Relaxed structures: K2ZrWO6

In K2ZrWO6, one Zr atom in 4 was replaced by Al, Ge or Sb. All runs used one cell of 40 atoms, in which the atoms and the lattice relaxed.

K2ZrWO6 (P4/mmm), relaxed in r2SCAN+rVV10 (VASP):
{"group": "P4/mmm", "cell": {"a": 4.025, "c": 8.159}, "sites": [["K", "2h", 0.5, 0.5, 0.2584], ["O", "2e", 0, 0.5, 0.5], ["O", "2f", 0, 0.5, 0], ["O", "2g", 0, 0, 0.2281], ["W", "1a", 0, 0, 0], ["Zr", "1b", 0, 0, 0.5]]}

Al substituting for Zr in K2ZrWO6 (P4/mmm), 1 in 4, relaxed in PBEsol (VASP):
{"group": "I4/mmm", "cell": {"a": 7.946, "c": 16.287}, "sites": [["Al", "2a", 0, 0, 0], ["K", "16m", 0.2457, 0.2457, 0.12], ["O", "4e", 0, 0, 0.1354], ["O", "4e", 0, 0, 0.3647], ["O", "8g", 0, 0.5, 0.1348], ["O", "8i", 0, 0.2359, 0], ["O", "8j", 0, 0.2512, 0.5], ["O", "16n", 0, 0.2508, 0.25], ["W", "4d", 0, 0.5, 0.25], ["W", "4e", 0, 0, 0.2488], ["Zr", "2b", 0, 0, 0.5], ["Zr", "4c", 0, 0.5, 0]]}

Ge substituting for Zr in K2ZrWO6 (P4/mmm), 1 in 4, relaxed in PBEsol (VASP):
{"group": "I4/mmm", "cell": {"a": 7.946, "c": 16.236}, "sites": [["Ge", "2a", 0, 0, 0], ["K", "16m", 0.2471, 0.2471, 0.1201], ["O", "4e", 0, 0, 0.1334], ["O", "4e", 0, 0, 0.3639], ["O", "8g", 0, 0.5, 0.1344], ["O", "8i", 0, 0.2355, 0], ["O", "8j", 0, 0.2512, 0.5], ["O", "16n", 0, 0.2505, 0.2494], ["W", "4d", 0, 0.5, 0.25], ["W", "4e", 0, 0, 0.2484], ["Zr", "2b", 0, 0, 0.5], ["Zr", "4c", 0, 0.5, 0]]}

Sb substituting for Zr in K2ZrWO6 (P4/mmm), 1 in 4, relaxed in PBEsol (VASP):
{"group": "I4/mmm", "cell": {"a": 8.002, "c": 16.197}, "sites": [["K", "16m", 0.2491, 0.2491, 0.3777], ["O", "4e", 0, 0, 0.1303], ["O", "4e", 0, 0, 0.3632], ["O", "8g", 0, 0.5, 0.1344], ["O", "8i", 0, 0.2432, 0], ["O", "8j", 0, 0.251, 0.5], ["O", "16n", 0, 0.2496, 0.2486], ["Sb", "2a", 0, 0, 0], ["W", "4d", 0, 0.5, 0.25], ["W", "4e", 0, 0, 0.2487], ["Zr", "2b", 0, 0, 0.5], ["Zr", "4c", 0, 0.5, 0]]}

Sb substituting for Zr in K2ZrWO6 (P4/mmm), 1 in 4, relaxed in r2SCAN+rVV10 (VASP):
{"group": "I4/mmm", "cell": {"a": 8.001, "c": 16.177}, "sites": [["K", "16m", 0.2493, 0.2493, 0.3776], ["O", "4e", 0, 0, 0.13], ["O", "4e", 0, 0, 0.3628], ["O", "8g", 0, 0.5, 0.1346], ["O", "8i", 0, 0.242, 0], ["O", "8j", 0, 0.251, 0.5], ["O", "16n", 0, 0.2496, 0.2484], ["Sb", "2a", 0, 0, 0], ["W", "4d", 0, 0.5, 0.25], ["W", "4e", 0, 0, 0.2485], ["Zr", "2b", 0, 0, 0.5], ["Zr", "4c", 0, 0.5, 0]]}
